Mn2CuNiSe4 (P-42m)

Mn2CuNiSe4 was derived from Cu3CoSe4 (P-43m) by replacing 66.7% of the Cu by Mn in an ordered pattern, then replacing Co by Ni.

How was it computed?
We optimised the atoms and lattice with plane-wave PBEsol in GPAW, keeping the symmetry. We then ran LDA+SOC (VASP) on the result. For comparison we relaxed it with the machine-learned potential MACE-MPA-0.

Computing times, on virtual CPUs of a shared Intel Xeon server
Method | k-points | One run
PBEsol (GPAW) | 7×7×7 | 96 s on 8 CPUs
LDA+SOC (VASP) | 7×7×7 | not given
mBEEF (VASP) | 7×7×7 | not given
r2SCAN (GPAW) | 7×7×7 | 6.9 min on 8 CPUs
MACE-MPA-0 | n/a | under 1 s on 1 CPU
PBEsol+DMFT (w2dynamics) | 6×6×6 | not given
One run is the wall time to compute the 8-atom cell from scratch, at fixed geometry with those k-points, plus any analysis of its bands, orbitals and charges, which differs between methods. DMFT's k-points and times are for primitive cells, which can have fewer atoms, and one run covers its bands and all the iterations of its loop.

The formation energy's elemental references include antiferromagnetic fcc Mn. The density of states is a broadened average over interpolated bands, and can be 20% or more from the value at the Fermi level itself. The spins were started parallel, and another order may lie lower.

Where are the atoms?
The crystal is tetragonal (P-42m). Its primitive cell in fractional coordinates:
a, b, c = 5.442, 5.442, 5.482 Å; α, β, γ = 90°, 90°, 90°
Ni 0.5 0.5 0.5
Mn 0 0.5 0.5
Mn 0.5 0 0.5
Cu 0.5 0.5 0
Se 0.2442 0.2442 0.2429
Se 0.2442 0.7558 0.7571
Se 0.7558 0.7558 0.2429
Se 0.7558 0.2442 0.7571

What does the calculation predict?
Property | PBEsol | LDA+SOC | MACE-MPA-0
Formation energy (eV/atom) | −0.246 | n/a | −0.337
Spin moment per atom (μB) | 0.87 | 0.88 | n/a
Volume per atom (Å³) | 20.30 | n/a | 22.01
Density of states at E_F (states/eV per atom) | 0.49 | 0.62 | n/a

It has no band gap in PBEsol, and the states at the Fermi level are mainly Ni d and Mn d. The hybrid HSE06 in the program VASP has no result, as it failed a test of convergence. Dynamical mean-field theory (PBEsol+DMFT in w2dynamics; U = 6 eV and J = 0.76 eV on Mn d; U = 8.5 eV and J = 0.93 eV on Ni d; a static U of 3 eV on Se p) describes the paramagnet at 600 K. Such results depend on U and J, and some true Mott insulators stay metals. The paramagnet is a bad metal, in which d electrons of Mn scatter too strongly to form quasiparticles, so it has no mass enhancement. It has unscreened d moments of up to 3.6 μB.

What is known of its stability?
At 0 K, MACE-MPA-0 finds it unstable, with imaginary vibration at the zone centre (down to 34i cm⁻¹).